Relaxed structures: NbV3O10

The amount of Ta in NbV3O10 was varied, by putting it in place of one V atom (site 1 of 3) in cells of 56 and 28 atoms. In each cell the atoms and the lattice relaxed.

NbV3O10 (Pm), relaxed in HSE06:
{"group": "Pm", "cell": {"a": 4.325, "b": 3.616, "c": 11.765, "beta": 90.51}, "sites": [["Nb", "1a", 0.0951, 0, 0.1463], ["O", "1a", 0.0066, 0, 0.987], ["O", "1a", 0.4693, 0, 0.8455], ["O", "1a", 0.4932, 0, 0.1455], ["O", "1a", 0.9864, 0, 0.6797], ["O", "1a", 0.9891, 0, 0.3277], ["O", "1b", 0.0124, 0.5, 0.8116], ["O", "1b", 0.5311, 0.5, 0.6455], ["O", "1b", 0.5326, 0.5, 0.3618], ["O", "1b", 0.9947, 0.5, 0.1919], ["O", "1b", 0.9982, 0.5, 0.5046], ["V", "1a", 0.1104, 0, 0.843], ["V", "1b", 0.8895, 0.5, 0.6495], ["V", "1b", 0.8912, 0.5, 0.3605]]}

NbV3O10 (Pm), relaxed in PBEsol (doubtful: it relaxed to a cell whose proportions differ from the given one's by over 8%):
{"group": "Pm", "cell": {"a": 4.064, "b": 3.619, "c": 11.979, "beta": 90.24}, "sites": [["Nb", "1a", 0.0811, 0, 0.1451], ["O", "1a", 0.0125, 0, 0.9873], ["O", "1a", 0.496, 0, 0.8436], ["O", "1a", 0.5166, 0, 0.1443], ["O", "1a", 0.9905, 0, 0.6796], ["O", "1a", 0.9931, 0, 0.3277], ["O", "1b", 0.0089, 0.5, 0.8125], ["O", "1b", 0.5047, 0.5, 0.6479], ["O", "1b", 0.5078, 0.5, 0.3594], ["O", "1b", 0.9921, 0.5, 0.5049], ["O", "1b", 0.9979, 0.5, 0.1936], ["V", "1a", 0.1058, 0, 0.8434], ["V", "1b", 0.8946, 0.5, 0.6495], ["V", "1b", 0.8983, 0.5, 0.3612]]}

NbV3O10 (Pm), relaxed in r2SCAN:
{"group": "Pm", "cell": {"a": 4.117, "b": 3.622, "c": 11.962, "beta": 90.32}, "sites": [["Nb", "1a", 0.086, 0, 0.1452], ["O", "1a", 0.0111, 0, 0.9872], ["O", "1a", 0.491, 0, 0.8439], ["O", "1a", 0.513, 0, 0.1445], ["O", "1a", 0.9901, 0, 0.6796], ["O", "1a", 0.9927, 0, 0.3282], ["O", "1b", 0.0088, 0.5, 0.8123], ["O", "1b", 0.5092, 0.5, 0.6474], ["O", "1b", 0.5121, 0.5, 0.3597], ["O", "1b", 0.9935, 0.5, 0.5049], ["O", "1b", 0.9973, 0.5, 0.1931], ["V", "1a", 0.1077, 0, 0.8434], ["V", "1b", 0.892, 0.5, 0.6494], ["V", "1b", 0.8956, 0.5, 0.3613]]}

NbV3O10 (Pm), relaxed in HISS:
{"group": "Pm", "cell": {"a": 4.173, "b": 3.615, "c": 11.759, "beta": 90.44}, "sites": [["Nb", "1a", 0.0889, 0, 0.1464], ["O", "1a", 0.0079, 0, 0.9868], ["O", "1a", 0.4771, 0, 0.8441], ["O", "1a", 0.5028, 0, 0.1456], ["O", "1a", 0.9867, 0, 0.6798], ["O", "1a", 0.9895, 0, 0.3277], ["O", "1b", 0.0119, 0.5, 0.8115], ["O", "1b", 0.5231, 0.5, 0.6469], ["O", "1b", 0.5252, 0.5, 0.3605], ["O", "1b", 0.9965, 0.5, 0.5047], ["O", "1b", 0.9973, 0.5, 0.1926], ["V", "1a", 0.1085, 0, 0.8429], ["V", "1b", 0.8911, 0.5, 0.6498], ["V", "1b", 0.8936, 0.5, 0.3607]]}

Ta substituting for V (site 1 of 3) in NbV3O10 (Pm), 8.33% Ta, relaxed in HSE06:
56
Lattice="8.4609 0 0.0463 4.2305 -7.2687 0.0231 4.1637 0 -11.867" pbc="T T T"
O 8.42 -3.621 -11.673
O 12.667 -3.624 -11.663
O 4.189 -0.013 -11.696
O 8.437 -0.01 -11.686
O 6.187 -3.623 -10.011
V 8.867 -3.631 -9.97
O 10.419 -3.629 -10.001
V 13.095 -3.623 -9.958
V 4.636 -0.003 -9.994
O 6.189 -0.005 -10.024
V 8.865 -0.011 -9.981
O 10.418 -0.011 -9.988
O 8.459 -5.452 -9.615
O 12.694 -5.452 -9.608
O 8.459 -1.824 -9.603
O 12.689 -1.81 -9.58
O 4.14 -0.002 -8.069
O 8.341 -0.009 -8.07
O 8.37 -3.632 -8.046
O 12.572 -3.625 -8.047
O 6.419 -5.452 -7.683
V 7.967 -5.452 -7.706
O 10.6 -5.452 -7.692
V 12.154 -5.452 -7.728
V 7.962 -1.817 -7.679
V 12.192 -1.817 -7.656
O 6.411 -1.829 -7.645
O 10.641 -1.805 -7.622
O 12.638 -5.452 -6.052
O 8.407 -5.452 -5.985
O 4.177 -1.812 -5.979
O 8.408 -1.823 -5.956
V 8.087 -5.452 -4.271
V 3.769 -1.767 -4.266
O 6.519 -5.452 -4.243
O 10.426 -5.452 -4.227
Ta 12.162 -5.452 -4.216
O 6.446 -1.866 -4.244
V 8 -1.867 -4.243
O 10.676 -1.768 -4.221
O 4.199 -0.006 -3.858
O 4.166 -3.573 -3.845
O 8.429 -3.629 -3.835
O 8.396 -0.062 -3.821
O 4.223 -5.452 -2.223
O 8.423 -5.452 -2.206
O 4.203 -1.797 -2.233
O 8.433 -1.838 -2.209
Nb 8.849 -7.257 -1.673
O 10.581 -7.26 -1.654
Nb 4.598 -3.606 -1.676
O 6.324 -3.617 -1.667
Nb 8.849 -3.647 -1.673
O 10.581 -3.644 -1.654
O 2.094 -0.018 -1.69
Nb 8.829 -0.028 -1.652

Ta substituting for V (site 1 of 3) in NbV3O10 (Pm), 8.33% Ta, relaxed in PBEsol:
56
Lattice="8.0502 0 0.0215 4.0251 -7.2768 0.0108 3.9975 0 -12.0641" pbc="T T T"
O 8.061 -3.613 -11.883
O 12.111 -3.632 -11.883
O 4.036 -0.025 -11.894
O 8.086 -0.006 -11.894
O 6.008 -3.631 -10.159
V 8.447 -3.634 -10.155
O 10.034 -3.633 -10.169
V 12.472 -3.628 -10.152
V 4.422 -0.004 -10.166
O 6.009 -0.005 -10.18
V 8.447 -0.01 -10.163
O 10.034 -0.007 -10.148
O 8.07 -5.458 -9.804
O 12.091 -5.458 -9.804
O 8.067 -1.824 -9.786
O 12.092 -1.815 -9.775
O 8.006 -3.637 -8.194
O 12.002 -3.629 -8.202
O 3.981 -0.001 -8.204
O 7.977 -0.01 -8.213
O 6.045 -5.458 -7.875
V 7.628 -5.458 -7.854
V 11.613 -5.458 -7.883
O 10.025 -5.458 -7.845
O 6.037 -1.832 -7.807
V 7.623 -1.819 -7.82
O 10.062 -1.806 -7.796
V 11.648 -1.82 -7.809
O 12.055 -5.458 -6.189
O 7.968 -5.458 -6.098
O 3.977 -1.81 -6.086
O 8.002 -1.829 -6.076
V 7.701 -5.458 -4.37
V 3.626 -1.775 -4.351
O 6.084 -5.458 -4.315
O 9.918 -5.458 -4.321
Ta 11.68 -5.458 -4.328
V 7.651 -1.863 -4.341
O 6.062 -1.83 -4.316
O 10.087 -1.808 -4.305
O 4.012 -3.571 -3.909
O 8.017 -3.639 -3.92
O 8.037 -0.067 -3.898
O 3.992 0 -3.931
O 4.049 -5.458 -2.277
O 8.005 -5.458 -2.29
O 4.01 -1.798 -2.297
O 8.035 -1.841 -2.286
Nb 8.356 -7.262 -1.713
O 10.133 -7.258 -1.711
Nb 8.356 -3.653 -1.713
O 10.133 -3.658 -1.711
Nb 4.327 -3.608 -1.703
O 6.099 -3.618 -1.692
O 2.074 -0.021 -1.703
Nb 8.352 -0.031 -1.693

Ta substituting for V (site 1 of 3) in NbV3O10 (Pm), 8.33% Ta, relaxed in r2SCAN:
56
Lattice="8.1499 0 0.0279 4.0749 -7.2817 0.014 4.0374 0 -12.0477" pbc="T T T"
O 8.147 -3.622 -11.863
O 12.245 -3.634 -11.859
O 4.072 -0.019 -11.877
O 8.17 -0.007 -11.873
O 10.131 -3.635 -10.153
V 4.477 -0.004 -10.152
O 6.056 -0.006 -10.167
O 6.055 -3.633 -10.147
V 8.552 -3.637 -10.138
V 12.626 -3.63 -10.132
V 8.551 -0.011 -10.146
O 10.13 -0.008 -10.133
O 8.162 -5.461 -9.783
O 12.233 -5.461 -9.779
O 8.158 -1.826 -9.767
O 12.233 -1.815 -9.753
O 8.097 -3.64 -8.178
O 12.142 -3.631 -8.185
O 4.022 -0.001 -8.192
O 8.067 -0.01 -8.199
O 6.131 -5.461 -7.853
V 11.74 -5.461 -7.861
V 7.705 -5.461 -7.836
O 10.16 -5.461 -7.823
O 6.121 -1.833 -7.79
V 7.699 -1.82 -7.804
O 10.196 -1.808 -7.776
V 11.774 -1.821 -7.79
O 12.202 -5.461 -6.172
O 8.069 -5.461 -6.084
O 4.024 -1.812 -6.077
O 8.099 -1.829 -6.063
V 7.783 -5.461 -4.359
O 6.177 -5.461 -4.306
O 10.048 -5.461 -4.31
Ta 11.799 -5.461 -4.316
V 7.731 -1.864 -4.331
V 3.656 -1.777 -4.345
O 6.15 -1.836 -4.307
O 10.225 -1.805 -4.293
O 4.053 -3.574 -3.91
O 8.114 -3.64 -3.915
O 8.128 -0.066 -3.896
O 4.039 -0.001 -3.929
O 4.093 -5.461 -2.272
O 8.105 -5.461 -2.274
O 4.057 -1.8 -2.284
O 8.132 -1.841 -2.27
Nb 8.481 -7.267 -1.704
O 10.246 -7.264 -1.703
Nb 8.481 -3.655 -1.704
O 10.246 -3.659 -1.703
Nb 4.401 -3.611 -1.699
O 6.161 -3.621 -1.69
O 2.086 -0.02 -1.704
Nb 8.476 -0.03 -1.685

Ta substituting for V (site 1 of 3) in NbV3O10 (Pm), 8.33% Ta, relaxed in HISS:
56
Lattice="8.2233 0 0.0413 4.1117 -7.2663 0.0207 4.0537 0 -11.8507" pbc="T T T"
O 8.195 -3.616 -11.656
O 4.083 -0.017 -11.677
O 8.211 -0.012 -11.67
O 12.323 -3.621 -11.649
O 6.041 -3.623 -9.984
V 8.616 -3.629 -9.956
O 10.155 -3.627 -9.974
V 4.504 -0.004 -9.977
O 6.043 -0.006 -9.995
V 8.614 -0.012 -9.97
O 10.153 -0.01 -9.963
V 12.726 -3.622 -9.949
O 8.228 -5.45 -9.604
O 12.339 -5.45 -9.6
O 8.227 -1.823 -9.589
O 12.338 -1.81 -9.568
O 4.029 -0.002 -8.059
O 8.113 -0.009 -8.063
O 8.141 -3.631 -8.039
O 12.225 -3.624 -8.042
O 6.22 -5.45 -7.707
V 7.754 -5.45 -7.705
O 10.286 -5.45 -7.689
V 11.827 -5.45 -7.726
O 6.214 -1.828 -7.652
V 7.751 -1.816 -7.672
V 11.863 -1.817 -7.652
O 10.326 -1.805 -7.631
O 12.3 -5.45 -6.057
O 8.152 -5.45 -5.978
O 4.059 -1.812 -5.971
O 8.17 -1.821 -5.95
V 7.861 -5.45 -4.274
V 3.674 -1.769 -4.261
O 6.301 -5.45 -4.229
O 10.126 -5.45 -4.224
Ta 11.858 -5.45 -4.221
V 7.786 -1.864 -4.24
O 6.246 -1.846 -4.23
O 10.358 -1.787 -4.209
O 4.067 -0.007 -3.854
O 4.065 -3.572 -3.84
O 8.179 -3.627 -3.833
O 8.177 -0.061 -3.819
O 4.121 -5.45 -2.222
O 8.186 -5.45 -2.214
O 4.094 -1.798 -2.239
O 8.205 -1.835 -2.218
Nb 8.571 -7.253 -1.679
O 10.307 -7.255 -1.663
Nb 4.45 -3.604 -1.674
O 6.18 -3.614 -1.666
Nb 8.571 -3.646 -1.679
O 10.307 -3.645 -1.663
O 2.068 -0.019 -1.687
Nb 8.561 -0.029 -1.654

Ta substituting for V (site 1 of 3) in NbV3O10 (Pm), 16.7% Ta, relaxed in HSE06:
28
Lattice="-4.1414 3.6548 -0.0237 4.1414 3.6548 0.0237 -0.068 -3.6548 -12.0203" pbc="T T T"
O -0.031 -0.013 -11.842
O -0.031 3.668 -11.842
O -2.201 0.001 -10.169
V 0.386 -0.005 -10.132
O 1.94 -0.001 -10.146
V 0.386 3.659 -10.132
O -0.003 -1.827 -9.767
O -0.003 1.827 -9.777
O -0.103 -0.005 -8.213
O -0.103 3.66 -8.213
V -0.505 1.827 -7.877
V -0.474 -1.827 -7.844
O -2.061 1.827 -7.842
O 2.118 1.827 -7.81
O -0.044 1.827 -6.191
O 4.065 1.827 -6.073
V -0.362 5.482 -4.373
O -2.202 1.827 -4.34
Ta -0.464 1.827 -4.334
O 2.203 1.827 -4.305
O -0.038 -0.047 -3.887
O -0.038 3.702 -3.887
O 0.02 1.827 -2.271
O -0.055 5.482 -2.214
Nb 0.348 -0.023 -1.698
O -2.057 3.615 -1.714
Nb 0.348 3.677 -1.698
O 2.085 3.694 -1.69

Ta substituting for V (site 1 of 3) in NbV3O10 (Pm), 16.7% Ta, relaxed in PBEsol:
28
Lattice="-3.9891 3.6574 -0.0103 3.9891 3.6574 0.0103 -0.0259 -3.6574 -12.1741" pbc="T T T"
O -3.966 0.01 -12.006
O 0.023 -0.01 -11.995
O -2.013 0.003 -10.272
V 0.388 -0.005 -10.263
O 1.976 -0.003 -10.262
V 0.388 3.662 -10.263
O 0.02 -1.829 -9.903
O 0.022 1.829 -9.911
O -0.056 -0.005 -8.31
O -0.056 3.662 -8.31
V -0.435 1.829 -7.975
V -0.407 -1.829 -7.942
O -2.025 1.829 -7.948
O 1.998 1.829 -7.945
O -0.021 1.829 -6.27
O 3.915 1.829 -6.163
O -2.123 1.829 -4.38
Ta -0.357 1.829 -4.394
O 2.041 1.829 -4.374
V -0.324 5.486 -4.436
O -0.02 -0.058 -3.93
O -0.02 3.715 -3.93
O 0.074 1.829 -2.316
O -0.098 5.486 -2.253
Nb 0.28 -0.027 -1.711
O -1.93 3.571 -1.725
Nb 0.28 3.684 -1.711
O 2.059 3.743 -1.714

Ta substituting for V (site 1 of 3) in NbV3O10 (Pm), 16.7% Ta, relaxed in r2SCAN:
28
Lattice="-4.0353 3.6597 -0.0141 4.0353 3.6597 0.0141 -0.0377 -3.6597 -12.1651" pbc="T T T"
O -4.027 0.016 -11.999
O 0.008 -0.016 -11.985
O -2.064 0 -10.27
V 0.392 -0.004 -10.256
O 1.972 0 -10.256
V 0.392 3.664 -10.256
O 0.013 -1.83 -9.891
O 0.01 1.83 -9.901
O -0.067 -0.005 -8.305
O -0.067 3.664 -8.305
V -0.459 1.83 -7.965
V -0.431 -1.83 -7.936
O -2.041 1.83 -7.937
O 2.029 1.83 -7.934
O -0.025 1.83 -6.264
O 3.957 1.83 -6.155
O -2.142 1.83 -4.381
Ta -0.388 1.83 -4.393
O 2.077 1.83 -4.366
V -0.346 5.49 -4.434
O -0.026 -0.058 -3.936
O -0.026 3.717 -3.936
O 0.062 1.83 -2.314
O -0.09 5.49 -2.24
Nb 0.305 -0.026 -1.709
O -1.963 3.582 -1.727
Nb 0.305 3.685 -1.709
O 2.072 3.737 -1.713

Ta substituting for V (site 1 of 3) in NbV3O10 (Pm), 16.7% Ta, relaxed in HISS:
28
Lattice="-4.057 3.6525 -0.0218 4.057 3.6525 0.0218 -0.0613 -3.6525 -11.9849" pbc="T T T"
O -0.022 -0.012 -11.804
O -0.022 3.665 -11.804
O -2.141 0 -10.125
V 0.377 -0.004 -10.101
O 1.916 0 -10.103
V 0.377 3.657 -10.101
O 0.004 -1.826 -9.736
O 0.001 1.826 -9.746
O -0.098 -0.005 -8.189
O -0.098 3.658 -8.189
V -0.484 1.826 -7.855
V -0.456 -1.826 -7.827
O -2.026 1.826 -7.822
O 2.067 1.826 -7.81
O -0.032 1.826 -6.176
O 3.972 1.826 -6.056
V -0.344 5.479 -4.363
O -2.169 1.826 -4.325
Ta -0.433 1.826 -4.323
O 2.147 1.826 -4.282
O -0.039 -0.047 -3.874
O -0.039 3.7 -3.874
O 0.029 1.826 -2.267
O -0.051 5.479 -2.21
Nb 0.32 -0.024 -1.695
O -1.998 3.611 -1.711
Nb 0.32 3.676 -1.695
O 2.059 3.694 -1.69
